Relaxed structures from a DFT study of interstitial As in SiC (F-43m)

They can include metastable forms and reference structures, such as a clean host or a free molecule. Learned potentials proposed many of the starting structures, and made any amorphous part.

A periodic cell (AsC36Si36, charge -2, net moment 1 μB), relaxed in HSE06:
73
Lattice="0 -4.3567 8.7134 8.7134 0 4.3567 -4.3567 8.7134 0" pbc="T T T"
Si 0.008 0.043 0.015
C 1.081 1.121 1.11
C -1.086 3.294 1.079
Si -2.166 4.424 2.131
Si 2.138 0.021 2.219
Si -0.004 2.21 2.194
Si 2.188 4.397 2.194
Si 0.01 6.591 2.181
C -1.08 5.493 3.244
C 1.062 -1.077 3.277
C -1.102 1.11 3.284
C 3.192 1.051 3.315
C 1.085 3.301 3.275
C 3.297 5.484 3.254
C 1.094 7.659 3.285
Si -2.168 2.312 4.279
Si 0.011 4.421 4.342
Si 4.403 4.371 4.309
Si -0.047 0.003 4.404
Si 4.347 0.01 4.385
Si 6.536 2.125 4.424
Si 2.161 2.196 4.368
Si -2.182 6.556 4.351
Si 2.201 6.571 4.354
C -1.047 3.342 5.438
C 3.279 3.28 5.412
C -3.215 5.42 5.433
C 1.11 5.481 5.429
C 5.475 5.492 5.399
C 3.286 7.65 5.446
C 3.255 -1.082 5.455
C 1.074 1.1 5.466
C 5.447 1.056 5.503
Si 0.059 -2.246 6.537
Si 4.363 -2.154 6.527
Si 2.18 0.025 6.55
Si 4.356 2.197 6.539
Si 0.091 2.29 6.544
Si -2.136 4.395 6.535
Si 2.219 4.377 6.489
Si 4.373 6.553 6.515
Si 6.541 -0.004 6.56
As -2.147 1.017 6.557
C 5.457 3.36 7.537
C 3.305 5.421 7.537
C 1.079 -1.076 7.615
C 5.465 -1.103 7.605
C 3.271 1.095 7.634
C -3.25 3.36 7.633
C 1.16 3.364 7.616
C -1.074 5.484 7.636
C -0.823 1.41 7.877
Si 6.548 -2.271 8.599
Si 2.167 -2.151 8.72
Si 0.036 0.032 8.735
Si 2.201 2.224 8.71
Si 0.006 4.384 8.714
Si 4.369 4.382 8.687
Si 4.421 -0.03 8.782
Si -2.155 2.307 8.776
C 5.205 1.48 9.551
C 7.753 -1.367 9.682
C 5.422 -3.251 9.813
C 3.22 -1.078 9.826
C 1.12 1.135 9.827
C 3.215 3.38 9.798
C -1.09 3.37 9.867
Si 6.216 -0.97 10.576
Si 4.225 -2.25 10.914
Si 4.3 2.325 10.89
Si 2.15 4.404 10.901
C 7.625 -3.26 12.001
C 5.317 -1.356 12.115

A periodic cell (AsC36Si36, charge +5), relaxed in DD-RSH-CAM:
73
Lattice="0 -4.3567 8.7134 8.7134 0 4.3567 -4.3567 8.7134 0" pbc="T T T"
As 0.032 0.033 0.05
C 1.135 1.142 1.137
C -1.053 3.316 1.138
Si 2.199 0.029 2.237
Si 0.002 2.205 2.226
Si 2.205 4.179 2.211
Si -2.176 4.376 2.215
Si -0.176 6.56 2.22
C 1.12 -1.06 3.31
C -1.057 1.119 3.304
C 3.31 1.106 3.293
C 1.107 3.26 3.321
C -1.095 5.451 3.323
C 3.26 5.517 3.265
C 1.161 7.617 3.265
Si 0.032 0.032 4.394
Si 4.36 0.052 4.419
Si -2.127 2.214 4.375
Si 2.215 2.18 4.407
Si 6.546 2.256 4.417
Si 0.024 4.373 4.396
Si 4.407 4.364 4.414
Si -2.17 6.566 4.405
Si 2.191 6.551 4.586
C 3.307 -1.077 5.469
C 1.122 1.112 5.479
C 5.491 1.112 5.462
C -1.057 3.293 5.475
C 3.291 3.304 5.464
C -3.249 5.462 5.499
C 1.094 5.454 5.512
C 5.46 5.484 5.473
C 3.293 7.651 5.542
Si 2.211 0.021 6.542
Si 0.026 2.198 6.544
Si 4.397 2.214 6.543
Si -2.107 4.407 6.546
Si 0.057 -2.107 6.551
Si 4.378 -2.139 6.59
Si 6.544 0.061 6.61
Si 2.219 4.382 6.569
Si 4.412 6.545 6.616
C 3.323 1.099 7.621
C 1.099 3.311 7.631
C 5.476 -1.058 7.659
C 1.14 -1.047 7.665
C -1.043 1.126 7.668
C -3.189 3.302 7.659
C 5.462 3.284 7.664
C -1.054 5.471 7.659
C 3.286 5.464 7.673
Si 2.21 2.202 8.535
Si 2.225 -2.15 8.722
Si 6.576 -2.122 8.739
Si 0.012 0.006 8.722
Si 4.401 0.028 8.739
Si 0.027 4.392 8.74
Si 4.415 4.412 8.722
Si -2.131 2.183 8.761
C 5.462 -3.207 9.814
C 3.318 -1.085 9.819
C 7.66 -1.058 9.838
C 5.517 1.098 9.819
C -1.085 3.318 9.825
C 1.155 1.152 9.872
C 3.265 3.262 9.872
Si 4.391 -2.148 10.936
Si 6.597 0.018 10.931
Si 2.205 2.204 10.915
Si 4.582 2.194 10.907
Si 2.201 4.582 10.911
C 7.658 -3.179 12.023
C 5.469 -1.041 12.005

A periodic cell (AsC36Si36, charge +4, net moment 1 μB), relaxed in DD-RSH-CAM:
73
Lattice="0 -4.3567 8.7134 8.7134 0 4.3567 -4.3567 8.7134 0" pbc="T T T"
As 0.015 -0.009 0.266
C -1.072 3.259 1.095
C 1.145 1.142 1.197
Si -0.014 2.222 2.248
Si 2.157 4.34 2.207
Si -2.165 4.359 2.174
Si -0.026 6.521 2.202
Si 2.216 -0.013 2.252
C 1.08 -1.095 3.306
C -1.088 1.096 3.293
C 3.273 1.091 3.314
C 1.09 3.272 3.31
C -1.103 5.432 3.301
C 3.245 5.409 3.327
C 1.053 7.599 3.322
Si 0.009 0.03 4.382
Si 4.335 0.001 4.409
Si -2.17 2.176 4.385
Si 2.179 2.18 4.396
Si 6.501 2.214 4.409
Si 4.359 4.329 4.405
Si 0.015 4.364 4.381
Si 2.152 6.507 4.391
Si -2.154 6.561 4.363
C 3.253 -1.102 5.491
C 1.095 1.091 5.478
C 5.462 1.072 5.461
C -1.063 3.249 5.463
C 3.268 3.26 5.477
C -3.293 5.416 5.498
C 1.081 5.446 5.48
C 5.44 5.45 5.458
C 3.214 7.573 5.548
Si 0.025 -1.961 6.539
Si 4.354 2.166 6.537
Si 2.168 4.346 6.539
Si -1.971 4.385 6.546
Si 4.376 -2.16 6.56
Si 2.195 0.029 6.559
Si 6.5 0.018 6.61
Si 0.026 2.17 6.566
Si 4.38 6.511 6.579
C -1.091 1.102 7.643
C 5.472 3.244 7.611
C -3.301 3.298 7.604
C 3.242 5.458 7.63
C 5.444 -1.093 7.667
C 1.11 -1.049 7.676
C 3.287 1.101 7.662
C 1.1 3.277 7.662
C -1.064 5.473 7.676
Si 4.359 4.348 8.522
Si 6.531 -2.172 8.749
Si 2.2 -2.147 8.748
Si 4.349 -0.015 8.742
Si 2.155 2.155 8.716
Si 0.002 4.351 8.746
Si 0.002 0.031 8.757
Si -2.142 2.144 8.773
C 5.415 -3.245 9.821
C 3.261 -1.083 9.84
C 7.609 -1.055 9.809
C 1.096 1.107 9.846
C 5.46 1.07 9.817
C -1.101 3.276 9.824
C 3.292 3.292 9.865
Si 4.332 -2.166 10.931
Si 6.535 0.006 10.928
Si 4.326 1.969 10.911
Si 1.964 4.335 10.905
Si 4.347 4.367 10.877
C 7.653 -3.29 11.947
C 5.452 -1.096 11.999

A periodic cell (AsC36Si36, charge +3), relaxed in DD-RSH-CAM:
73
Lattice="0 -4.3567 8.7134 8.7134 0 4.3567 -4.3567 8.7134 0" pbc="T T T"
Si -4.159 8.474 0.119
C 1.111 1.086 1.028
C -1.057 3.313 1.112
Si 2.227 0.017 2.121
Si 0.021 2.174 2.146
Si 0.028 6.497 2.132
Si -2.173 4.369 2.195
C 1.114 -1.057 3.187
C -1.072 1.1 3.211
C 3.298 1.087 3.224
C 1.114 3.249 3.224
C -1.039 5.433 3.22
C 3.268 5.45 3.234
C 1.084 7.585 3.25
Si -1.988 6.704 4.171
Si 0.035 0.046 4.271
Si 4.405 0.03 4.307
Si 2.204 2.172 4.309
Si 0.029 4.329 4.319
Si 4.325 4.385 4.34
Si 2.186 6.504 4.331
Si 6.365 2.423 4.515
C 3.353 -1.058 5.408
C 1.139 1.061 5.393
C 5.479 1.09 5.406
C -1.022 3.197 5.408
C 3.278 3.252 5.409
C 1.091 5.423 5.395
C 5.462 5.411 5.443
C 3.277 7.571 5.449
As -3.275 5.41 5.456
Si -0.003 -1.721 6.524
Si 2.256 0.022 6.474
Si 6.565 -0.004 6.511
Si 0.06 2.119 6.493
Si 4.359 2.145 6.485
Si 2.156 4.33 6.465
Si 0.045 6.52 6.492
Si 4.383 6.491 6.53
Si -1.946 4.146 6.696
C 5.471 -1.101 7.582
C -1.044 1.045 7.594
C 3.309 1.066 7.577
C -3.18 3.128 7.632
C 1.11 3.232 7.586
C 5.461 3.21 7.557
C -1.004 5.43 7.635
C 3.231 5.418 7.551
C 1.184 -0.994 7.656
Si 4.184 4.157 8.493
Si 2.17 2.088 8.636
Si 2.23 -2.192 8.68
Si 6.551 -2.189 8.664
Si 0.037 0.03 8.733
Si 4.382 -0.022 8.672
Si -2.107 2.081 8.733
Si 6.55 2.158 8.679
Si 0.061 4.332 8.7
C 7.577 -0.979 9.701
C 3.251 3.143 9.717
C 5.501 -3.275 9.796
C 3.299 -1.104 9.767
C 1.119 1.075 9.788
C 5.444 1.092 9.752
C -1.05 3.246 9.773
Si 2.07 4.133 10.705
Si 4.373 -2.181 10.865
Si 2.205 -0.022 10.861
Si 6.508 0.055 10.853
Si 4.375 2.129 10.853
C 7.693 -3.89 11.933
C 5.408 -1.031 11.94
C 7.572 -2.629 12.021

A periodic cell (AsC36Si36, charge +2, net moment 1 μB), relaxed in DD-RSH-CAM:
73
Lattice="0 -4.3567 8.7134 8.7134 0 4.3567 -4.3567 8.7134 0" pbc="T T T"
Si -4.228 8.482 0.104
C 1.096 1.078 1.026
C -1.054 3.351 1.143
Si 2.221 0.017 2.116
Si 0.02 2.186 2.141
Si 0.038 6.502 2.137
Si -2.166 4.38 2.209
C 1.118 -1.057 3.19
C -1.071 1.112 3.2
C 3.302 1.084 3.222
C 1.117 3.252 3.23
C -1.04 5.447 3.232
C 3.271 5.447 3.24
C 1.098 7.586 3.235
Si -1.999 6.697 4.185
Si 4.423 0.027 4.299
Si 0.031 0.057 4.257
Si 2.21 2.171 4.308
Si 0.026 4.334 4.323
Si 4.336 4.38 4.342
Si 2.189 6.509 4.336
Si 6.424 2.413 4.519
C 3.355 -1.056 5.403
C 1.137 1.066 5.389
C 5.489 1.092 5.406
C -1.035 3.204 5.412
C 3.283 3.25 5.411
C 1.092 5.421 5.4
As -3.299 5.423 5.469
C 5.464 5.411 5.452
C 3.278 7.543 5.485
Si -0.067 -1.724 6.521
Si 2.25 0.014 6.47
Si 6.566 -0.009 6.509
Si 0.052 2.121 6.49
Si 4.369 2.14 6.483
Si 2.16 4.329 6.47
Si 0.04 6.52 6.493
Si 4.38 6.483 6.543
Si -1.976 4.155 6.696
C 5.466 -1.103 7.582
C 1.169 -0.998 7.636
C -1.046 1.044 7.592
C 3.306 1.056 7.564
C -3.188 3.124 7.645
C 1.108 3.228 7.583
C 5.463 3.212 7.559
C -1.01 5.427 7.636
C 3.236 5.405 7.565
Si 4.191 4.149 8.511
Si 2.171 2.076 8.628
Si 2.21 -2.194 8.674
Si 6.553 -2.185 8.664
Si 0.035 0.025 8.731
Si 4.376 -0.025 8.669
Si -2.114 2.083 8.733
Si 6.548 2.157 8.676
Si 0.066 4.334 8.704
C 7.577 -0.949 9.665
C 3.247 3.111 9.693
C 5.515 -3.283 9.796
C 3.296 -1.11 9.767
C 1.118 1.071 9.783
C 5.441 1.09 9.751
C -1.047 3.245 9.773
Si 2.141 4.147 10.718
Si 6.507 0.051 10.846
Si 4.388 -2.185 10.867
Si 2.207 -0.02 10.863
Si 4.372 2.131 10.852
C 7.741 -3.901 11.889
C 5.417 -1.034 11.949
C 7.567 -2.602 12.026

A periodic cell (AsC36Si36, charge +1, net moment 2 μB), relaxed in DD-RSH-CAM:
73
Lattice="0 -4.3567 8.7134 8.7134 0 4.3567 -4.3567 8.7134 0" pbc="T T T"
Si -4.208 8.487 0.047
C 1.103 1.079 1.015
C -1.076 3.345 1.137
Si 2.217 0.019 2.11
Si 0.012 2.183 2.12
Si 0.029 6.499 2.143
Si -2.172 4.374 2.205
C 1.119 -1.054 3.192
C -1.069 1.111 3.198
C 3.299 1.089 3.22
C 1.113 3.252 3.219
C -1.049 5.441 3.235
C 3.254 5.467 3.239
C 1.066 7.576 3.238
Si -2.006 6.69 4.193
Si 4.415 0.028 4.3
Si 0.031 0.054 4.267
Si 2.208 2.177 4.304
Si 0.026 4.333 4.319
Si 4.32 4.405 4.34
Si 2.181 6.529 4.333
Si 6.405 2.409 4.466
C 3.352 -1.058 5.406
C 1.143 1.07 5.388
C 5.479 1.096 5.402
C -1.026 3.198 5.408
C 3.277 3.259 5.411
C 1.092 5.423 5.399
As -3.308 5.42 5.493
C 5.461 5.415 5.458
C 3.291 7.555 5.471
Si 2.254 0.018 6.474
Si 6.572 -0.004 6.494
Si 0.057 2.115 6.494
Si 4.371 2.146 6.477
Si 2.158 4.332 6.473
Si 0.042 6.519 6.496
Si 4.379 6.493 6.54
Si -0.081 -1.736 6.591
Si -1.967 4.142 6.698
C 5.476 -1.104 7.582
C 1.2 -0.983 7.637
C -1.032 1.028 7.593
C 3.312 1.063 7.561
C -3.15 3.084 7.643
C 1.107 3.228 7.586
C 5.46 3.214 7.562
C -1.002 5.421 7.638
C 3.237 5.408 7.566
Si 4.185 4.147 8.519
Si 2.171 2.073 8.629
Si 2.216 -2.19 8.67
Si 6.562 -2.185 8.683
Si 0.039 0.007 8.733
Si 4.381 -0.022 8.664
Si -2.099 2.064 8.734
Si 6.549 2.156 8.673
Si 0.073 4.334 8.718
C 7.593 -0.953 9.681
C 5.444 1.089 9.748
C 3.237 3.103 9.691
C 5.519 -3.285 9.811
C 3.3 -1.105 9.765
C 1.111 1.069 9.784
C -1.048 3.24 9.775
Si 2.154 4.148 10.767
Si 4.394 -2.173 10.873
Si 2.207 -0.014 10.86
Si 6.504 0.045 10.852
Si 4.375 2.136 10.851
C 7.791 -3.937 11.853
C 7.522 -2.602 12.011
C 5.375 -0.988 11.957

A periodic cell (AsC36Si36, net moment 1 μB), relaxed in DD-RSH-CAM:
73
Lattice="0 -4.3567 8.7134 8.7134 0 4.3567 -4.3567 8.7134 0" pbc="T T T"
Si -4.09 8.466 0.158
C 1.173 1.081 1.097
C -1.064 3.282 1.092
Si 0.029 2.175 2.137
Si 0.069 6.534 2.146
Si 2.263 0.015 2.157
Si -2.153 4.341 2.182
C 1.131 -1.062 3.207
C -1.062 1.113 3.21
C 3.328 1.1 3.244
C 1.119 3.262 3.227
C -1.028 5.441 3.213
C 3.258 5.481 3.241
C 1.106 7.64 3.24
Si -1.998 6.675 4.194
Si 0.027 0.043 4.277
Si 4.429 0.037 4.316
Si 2.215 2.178 4.311
Si 0.035 4.346 4.319
Si 4.329 4.409 4.332
Si 2.211 6.574 4.325
Si 6.423 2.343 4.38
C 3.345 -1.056 5.406
C 1.139 1.065 5.391
C 5.488 1.098 5.416
C -1.025 3.206 5.403
C 3.279 3.266 5.412
C 1.101 5.449 5.39
As -3.319 5.418 5.477
C 5.477 5.403 5.462
C 3.319 7.553 5.506
Si 2.213 -0.017 6.486
Si 6.581 0.003 6.503
Si 0.055 2.118 6.491
Si 4.367 2.141 6.479
Si 2.158 4.346 6.468
Si 0.033 6.528 6.494
Si -0.214 -1.843 6.601
Si 4.393 6.48 6.558
Si -1.983 4.14 6.692
C 1.125 -1.068 7.627
C 5.46 -1.082 7.571
C -1.019 1.023 7.592
C 3.277 1.063 7.569
C 1.096 3.237 7.569
C 5.459 3.21 7.556
C -1.034 5.425 7.612
C 3.231 5.415 7.564
C -3.109 3.063 7.671
Si 4.179 4.153 8.509
Si 2.163 2.118 8.644
Si 2.207 -2.201 8.674
Si 6.529 -2.175 8.664
Si 0.039 -0.014 8.72
Si 4.368 -0.003 8.668
Si -2.069 2.048 8.743
Si 6.544 2.162 8.675
Si 0.043 4.337 8.682
C 5.446 -3.276 9.725
C 7.569 -0.948 9.674
C 3.211 3.185 9.713
C 3.286 -1.093 9.758
C 1.111 1.072 9.777
C 5.422 1.122 9.757
C -1.035 3.24 9.784
Si 6.494 0.063 10.849
Si 2.192 4.345 10.833
Si 4.395 -2.165 10.85
Si 2.21 -0.001 10.861
Si 4.354 2.202 10.875
C 7.245 -2.838 11.763
C 5.376 -0.979 11.945
C 3.643 4.721 11.971

A periodic cell (AsC36Si36, charge -3), relaxed in DD-RSH-CAM:
73
Lattice="0 -4.3567 8.7134 8.7134 0 4.3567 -4.3567 8.7134 0" pbc="T T T"
C 1.082 1.121 1.111
C -1.085 3.291 1.086
Si -2.166 4.421 2.136
Si 2.142 0.02 2.22
Si -0.006 2.21 2.202
Si 2.197 4.393 2.204
Si 0.012 6.586 2.181
C -1.081 5.491 3.242
C 1.06 -1.075 3.279
C -1.106 1.107 3.283
C 3.197 1.051 3.314
C 1.085 3.299 3.277
C 3.303 5.482 3.259
C 1.093 7.655 3.285
Si -2.175 2.305 4.283
Si 0.01 4.424 4.341
Si 4.398 4.373 4.313
Si -2.183 6.556 4.349
Si 2.206 6.574 4.35
Si -0.054 0.007 4.402
Si 4.345 0.008 4.38
Si 6.538 2.131 4.423
Si 2.164 2.197 4.365
C 3.277 3.282 5.412
C -1.046 3.353 5.439
C -3.217 5.419 5.434
C 1.114 5.484 5.43
C 5.475 5.492 5.401
C 3.287 7.65 5.446
C 3.253 -1.084 5.455
C 1.074 1.1 5.46
C 5.445 1.057 5.501
Si 0.06 -2.246 6.544
Si 4.362 -2.152 6.531
Si 2.172 0.023 6.546
As -2.117 1.06 6.519
Si 4.35 2.201 6.543
Si -2.132 4.397 6.539
Si 2.219 4.377 6.496
Si 4.371 6.557 6.521
Si 6.542 -0.004 6.563
Si 0.086 2.286 6.551
C 5.452 3.358 7.538
C 3.302 5.424 7.541
C 1.083 -1.08 7.618
C 5.462 -1.1 7.608
C 3.254 1.094 7.62
C -3.245 3.358 7.628
C 1.157 3.363 7.617
C -1.071 5.486 7.638
C -0.804 1.393 7.901
Si 6.543 -2.265 8.607
Si 0.009 -4.316 8.722
Si 2.172 -2.15 8.718
Si 0.037 0.025 8.738
Si 2.198 2.224 8.706
Si 0.002 4.38 8.709
Si 4.363 4.379 8.683
Si 4.391 -0.025 8.753
Si -2.146 2.299 8.77
C 5.17 1.459 9.522
C 7.757 -1.367 9.683
C 5.42 -3.255 9.814
C 3.225 -1.079 9.825
C 1.13 1.128 9.836
C 3.214 3.376 9.798
C -1.091 3.368 9.866
Si 6.243 -0.953 10.604
Si 4.234 -2.243 10.913
Si 4.304 2.317 10.882
Si 2.152 4.399 10.903
C 7.621 -3.261 12
C 5.316 -1.344 12.118

A periodic cell (AsC36Si36, charge -1), relaxed in DD-RSH-CAM:
73
Lattice="0 -4.3567 8.7134 8.7134 0 4.3567 -4.3567 8.7134 0" pbc="T T T"
C -1.104 3.274 1.122
As 1.178 1.12 1.198
Si 2.127 4.294 2.198
Si -2.209 4.355 2.192
Si 0.036 6.467 2.188
Si 2.374 -0.236 2.416
Si -0.181 2.32 2.422
C 1.059 -1.164 3.341
C -1.101 5.416 3.284
C 3.237 5.442 3.306
C 1.091 7.591 3.276
C -1.176 1.071 3.352
C 3.32 1.06 3.353
C 1.05 3.311 3.384
Si -0.035 -0.013 4.377
Si 4.392 -0.037 4.397
Si 2.165 2.189 4.366
Si 6.554 2.156 4.4
Si 4.34 4.34 4.358
Si -0.027 4.364 4.428
Si -2.197 6.474 4.391
Si 2.174 6.512 4.371
C 3.253 -1.116 5.409
C 1.058 1.12 5.403
C -1.132 3.232 5.448
C 3.264 3.251 5.449
C -3.301 5.382 5.447
C 5.457 1.067 5.479
C 1.091 5.442 5.457
C 5.422 5.434 5.461
C 3.256 7.624 5.46
Si -0.09 -2.208 6.437
Si 2.16 0.037 6.453
Si -0.031 2.164 6.543
Si 4.341 2.168 6.545
Si -2.215 4.287 6.523
Si 2.162 4.332 6.537
Si 0.005 6.536 6.524
Si 4.34 6.517 6.547
Si 6.53 -0.011 6.566
C 0.909 -1.023 7.346
C -1.08 5.342 7.535
C 5.451 -1.118 7.599
C -1.098 1.057 7.636
C 3.234 1.093 7.606
C -3.292 3.18 7.587
C 5.431 3.241 7.629
C 1.063 3.252 7.622
C 3.245 5.418 7.622
Si 2.406 -1.822 8.007
Si 6.489 -2.202 8.684
Si 0.041 -0.056 8.711
Si 4.292 -0.09 8.672
Si -2.188 2.137 8.72
Si 2.165 2.167 8.699
Si -0.037 4.328 8.713
Si 4.327 4.314 8.702
Si 6.458 2.142 8.767
C 2.054 -1.608 9.678
C 5.413 -3.304 9.795
C 7.543 -1.118 9.752
C 5.388 1.025 9.808
C 1.111 1.071 9.793
C -1.055 3.182 9.826
C 3.251 3.233 9.799
C 3.431 -1.071 10.061
Si 6.516 -0.028 10.899
Si 4.308 2.101 10.879
Si 2.138 4.309 10.86
Si 4.441 -2.224 11
C 7.565 -3.291 11.929
C 5.498 -1.112 12.051
Si 4.231 4.218 12.883

A periodic cell (AsC36Si36, charge -2, net moment 1 μB), relaxed in DD-RSH-CAM:
73
Lattice="0 -4.3567 8.7134 8.7134 0 4.3567 -4.3567 8.7134 0" pbc="T T T"
Si 0.007 0.043 0.015
C 1.081 1.121 1.11
C -1.087 3.295 1.078
Si -2.166 4.425 2.132
Si 2.138 0.021 2.219
Si -0.005 2.21 2.194
Si 2.186 4.398 2.193
Si 0.009 6.591 2.181
C -1.081 5.492 3.244
C 1.062 -1.077 3.277
C 3.191 1.05 3.316
C -1.101 1.109 3.284
C 1.084 3.301 3.275
C 3.295 5.484 3.253
C 1.093 7.659 3.285
Si -2.166 2.312 4.278
Si 0.011 4.421 4.342
Si 4.401 4.372 4.31
Si -0.046 0.004 4.403
Si 4.347 0.01 4.385
Si 6.536 2.125 4.424
Si 2.162 2.196 4.368
Si -2.182 6.556 4.351
Si 2.201 6.572 4.354
C -1.048 3.341 5.439
C 3.279 3.28 5.412
C -3.215 5.419 5.434
C 1.11 5.481 5.429
C 5.474 5.492 5.399
C 3.286 7.649 5.446
C 3.255 -1.082 5.456
C 1.075 1.1 5.466
C 5.447 1.056 5.503
Si 0.06 -2.246 6.537
Si 4.363 -2.154 6.528
Si 2.182 0.025 6.55
Si 4.357 2.198 6.539
Si 0.094 2.292 6.543
Si -2.136 4.395 6.535
Si 2.219 4.377 6.489
Si 4.373 6.554 6.515
Si 6.541 -0.004 6.56
C 5.458 3.359 7.538
C 3.306 5.419 7.536
C 1.079 -1.075 7.614
C 5.466 -1.102 7.607
C 3.273 1.096 7.635
C -3.249 3.359 7.632
C 1.16 3.365 7.617
C -1.074 5.484 7.636
C -0.826 1.414 7.873
Si 6.551 -2.273 8.597
Si 2.167 -2.15 8.719
Si 0.034 0.031 8.733
Si 2.201 2.225 8.71
Si 0.006 4.386 8.715
Si 4.37 4.382 8.687
Si 4.419 -0.03 8.78
Si -2.157 2.309 8.778
C 5.208 1.48 9.555
C 7.754 -1.368 9.68
C 5.423 -3.248 9.814
C 3.221 -1.077 9.826
C 1.118 1.136 9.825
C 3.215 3.379 9.799
C -1.091 3.371 9.867
Si 6.22 -0.978 10.579
Si 4.222 -2.251 10.916
As 6.565 1.012 10.915
Si 4.299 2.326 10.891
Si 2.15 4.404 10.902
C 7.624 -3.259 12
C 5.315 -1.357 12.116
